Crystal record: GdPrIr2Al4 (Immm)

The starting structure is that of TmLaIr2Ge4 (Immm), with Tm replaced by Gd, La replaced by Pr, and Ge replaced by Al.

VASP relaxed the atoms and the lattice in PBE+U, with PBE PAW potentials (Al, Pr_3, Gd, Ir), a 520 eV cutoff, Gaussian smearing of 0.1 eV, U = 6 eV on Gd f and 6×6×6 k-points along the computed cell's own vectors. The spins are collinear and spin–orbit coupling is left out, so no moment has an orbital part. An atom's moment is the part within a sphere round it, so the atoms' moments needn't add up to the cell's. In a test, a search of spin orders like the one below ended with antiparallel spins for three in four known antiferromagnets, and with parallel ones for seven in eight ferromagnets.

Computing times, on virtual CPUs of a shared Intel Xeon server
Method | k-points | Work | Runs | Total CPU time
PBE+U (VASP) | 6×6×6 | 1 cell of 16 atoms, relaxed | 6 | 15 h
A total includes any relaxation, mostly from another method's geometry, and further runs for band edges, spin states, other properties or references, whose cells and meshes can differ.

The 4f electrons of Pr are frozen in the core, as in Pr³⁺, so no computed moment includes theirs. By Hund's rules the free ion has 3.2 μB, from spin and orbit together, and a crystal's field can lower that. The PBE+U formation energy is against the pure elements, each relaxed by the same method, and has no fitted corrections. In a test on known compounds, such values lay typically 0.05 eV per atom from measured enthalpies, and over 0.18 in one case of ten. It doesn't show whether the crystal is stable against other compounds.

The crystal is orthorhombic, Immm (No. 71), with a = 4.207 Å, b = 9.357 Å, c = 16.774 Å. These and the sites are of the conventional cell, and the computed one has 16 atoms.

Element | Site | Position | Spin moment in PBE+U, without the 4f electrons of Pr (μB)
Al | 8l | 0, 0.1639, 0.2030 | 0.01
Al | 4j | 1/2, 0, 0.1070 | 0.00
Al | 4i | 0, 0, 0.4248 | 0.01
Pr | 4g | 0, 0.2504, 0 | 0.01
Gd | 4j | 0, 1/2, 0.2000 | 6.94
Ir | 8l | 0, 0.2402, 0.3551 | 0.00

Property | Method and value
Net spin moment of the 16-atom cell, without the 4f electrons of Pr | PBE+U gives 14.91 μB
Formation energy | PBE+U gives −0.701 eV/atom
Volume | PBE+U gives 20.63 Å³ per atom

In PBE+U the state given has parallel spins, and no gap or one of under 0.1 eV. Its spins started with sizes of 7 μB on Gd. The crystal was first relaxed from a start with parallel spins, and one other pattern of signs was then tried at that geometry. The first state is the one given. The other had antiparallel spins that cancel, and lay 5 meV per atom of Gd above it. So small a difference leaves the true order open. The relaxation kept the symmetry of the atoms and their starting spins. Any distortions of under 0.02 Å were then averaged out.